Relaxed structures: GaAlO3

Hydrostatic pressure was applied to GaAlO3. The atoms and the lattice relaxed at each pressure.

GaAlO3 (R3m), relaxed in rev-vdW-DF2 (VASP):
{"group": "R3m", "cell": {"a": 3.029, "c": 19.515}, "sites": [["Al", "3a", 0, 0, 0.1891], ["Ga", "3a", 0, 0, 0.6762], ["O", "3a", 0, 0, 0.0379], ["O", "3a", 0, 0, 0.5816], ["O", "3a", 0, 0, 0.8184]]}

GaAlO3 (R3m), relaxed in PBEsol+D3 (GPAW):
{"group": "R3m", "cell": {"a": 3.022, "c": 19.745}, "sites": [["Al", "3a", 0, 0, 0.8114], ["Ga", "3a", 0, 0, 0.3255], ["O", "3a", 0, 0, 0.1811], ["O", "3a", 0, 0, 0.4197], ["O", "3a", 0, 0, 0.9594]]}

GaAlO3 (R3m), relaxed in r2SCAN+D3(BJ) (VASP):
{"group": "R3m", "cell": {"a": 3.021, "c": 18.891}, "sites": [["Al", "3a", 0, 0, 0.1888], ["Ga", "3a", 0, 0, 0.6792], ["O", "3a", 0, 0, 0.0376], ["O", "3a", 0, 0, 0.5813], ["O", "3a", 0, 0, 0.8161]]}

GaAlO3 (R3m), at 0.5 GPa, relaxed in rev-vdW-DF2 (VASP):
{"group": "R3m", "cell": {"a": 3.032, "c": 19.325}, "sites": [["Al", "3a", 0, 0, 0.8112], ["Ga", "3a", 0, 0, 0.3229], ["O", "3a", 0, 0, 0.1825], ["O", "3a", 0, 0, 0.4186], ["O", "3a", 0, 0, 0.9619]]}

GaAlO3 (R3m), at 0.5 GPa, relaxed in PBEsol+D3 (GPAW):
{"group": "R3m", "cell": {"a": 3.032, "c": 19.355}, "sites": [["Al", "3a", 0, 0, 0.8121], ["Ga", "3a", 0, 0, 0.3236], ["O", "3a", 0, 0, 0.1827], ["O", "3a", 0, 0, 0.4199], ["O", "3a", 0, 0, 0.9586]]}

GaAlO3 (R3m), at 0.5 GPa, relaxed in r2SCAN+D3(BJ) (VASP) (doubtful: it relaxed to a cell whose proportions differ from the given one's by over 8%):
{"group": "R3m", "cell": {"a": 3.081, "c": 17.702}, "sites": [["Al", "3a", 0, 0, 0.8087], ["Ga", "3a", 0, 0, 0.3093], ["O", "3a", 0, 0, 0.1902], ["O", "3a", 0, 0, 0.4202], ["O", "3a", 0, 0, 0.9686]]}

GaAlO3 (R3m), at 1 GPa, relaxed in rev-vdW-DF2 (VASP):
{"group": "R3m", "cell": {"a": 3.103, "c": 17.83}, "sites": [["Al", "3a", 0, 0, 0.8089], ["Ga", "3a", 0, 0, 0.3096], ["O", "3a", 0, 0, 0.1902], ["O", "3a", 0, 0, 0.4202], ["O", "3a", 0, 0, 0.9681]]}

GaAlO3 (R3m), at 1 GPa, relaxed in PBEsol+D3 (GPAW):
{"group": "R3m", "cell": {"a": 3.128, "c": 17.69}, "sites": [["Al", "3a", 0, 0, 0.1886], ["Ga", "3a", 0, 0, 0.6885], ["O", "3a", 0, 0, 0.0368], ["O", "3a", 0, 0, 0.5788], ["O", "3a", 0, 0, 0.8103]]}

GaAlO3 (R3m), at 1 GPa, relaxed in r2SCAN+D3(BJ) (VASP):
{"group": "R3m", "cell": {"a": 3.079, "c": 17.676}, "sites": [["Al", "3a", 0, 0, 0.8085], ["Ga", "3a", 0, 0, 0.309], ["O", "3a", 0, 0, 0.1904], ["O", "3a", 0, 0, 0.4203], ["O", "3a", 0, 0, 0.9688]]}

GaAlO3 (R3m), at 1.5 GPa, relaxed in rev-vdW-DF2 (VASP):
{"group": "R3m", "cell": {"a": 3.101, "c": 17.806}, "sites": [["Al", "3a", 0, 0, 0.1912], ["Ga", "3a", 0, 0, 0.6906], ["O", "3a", 0, 0, 0.0318], ["O", "3a", 0, 0, 0.5798], ["O", "3a", 0, 0, 0.8097]]}

GaAlO3 (R3m), at 1.5 GPa, relaxed in PBEsol+D3 (GPAW):
{"group": "R3m", "cell": {"a": 3.126, "c": 17.681}, "sites": [["Al", "3a", 0, 0, 0.8114], ["Ga", "3a", 0, 0, 0.3116], ["O", "3a", 0, 0, 0.1897], ["O", "3a", 0, 0, 0.4212], ["O", "3a", 0, 0, 0.9631]]}

GaAlO3 (R3m), at 1.5 GPa, relaxed in r2SCAN+D3(BJ) (VASP):
{"group": "R3m", "cell": {"a": 3.077, "c": 17.659}, "sites": [["Al", "3a", 0, 0, 0.8086], ["Ga", "3a", 0, 0, 0.3092], ["O", "3a", 0, 0, 0.1903], ["O", "3a", 0, 0, 0.4202], ["O", "3a", 0, 0, 0.9687]]}

GaAlO3 (R3m), at 2 GPa, relaxed in rev-vdW-DF2 (VASP):
{"group": "R3m", "cell": {"a": 3.1, "c": 17.779}, "sites": [["Al", "3a", 0, 0, 0.1913], ["Ga", "3a", 0, 0, 0.6908], ["O", "3a", 0, 0, 0.0315], ["O", "3a", 0, 0, 0.5797], ["O", "3a", 0, 0, 0.8096]]}

GaAlO3 (R3m), at 2 GPa, relaxed in PBEsol+D3 (GPAW):
{"group": "R3m", "cell": {"a": 3.124, "c": 17.655}, "sites": [["Al", "3a", 0, 0, 0.8114], ["Ga", "3a", 0, 0, 0.3115], ["O", "3a", 0, 0, 0.1897], ["O", "3a", 0, 0, 0.4212], ["O", "3a", 0, 0, 0.9631]]}

GaAlO3 (R3m), at 2 GPa, relaxed in r2SCAN+D3(BJ) (VASP):
{"group": "R3m", "cell": {"a": 3.075, "c": 17.641}, "sites": [["Al", "3a", 0, 0, 0.8086], ["Ga", "3a", 0, 0, 0.3091], ["O", "3a", 0, 0, 0.1903], ["O", "3a", 0, 0, 0.4202], ["O", "3a", 0, 0, 0.9687]]}
